Relaxed structures: CuIn5Se8

In CuIn5Se8, every In atom was replaced by Ga or Tl. Each began in the structure of CuIn5Se8, and the atoms and the lattice relaxed within its symmetry.

CuGa5Se8 (P-42m), relaxed in PBEsol (Quantum ESPRESSO) (doubtful):
{"group": "P-42m", "cell": {"a": 5.423, "c": 11.02}, "sites": [["Cu", "1b", 0.5, 0.5, 0.5], ["Ga", "1a", 0, 0, 0], ["Ga", "4m", 0, 0.5, 0.256], ["Se", "4n", 0.2357, 0.2357, 0.6144], ["Se", "4n", 0.2707, 0.2707, 0.1146]]}

CuGa5Se8 (P-42m), held on the lattice of CuIn5Se8, relaxed in PBEsol (Quantum ESPRESSO):
{"group": "P-42m", "cell": {"a": 5.756, "c": 11.43}, "sites": [["Cu", "1b", 0.5, 0.5, 0.5], ["Ga", "1a", 0, 0, 0], ["Ga", "4m", 0, 0.5, 0.2532], ["Se", "4n", 0.254, 0.254, 0.1189], ["Se", "4n", 0.255, 0.255, 0.6245]]}
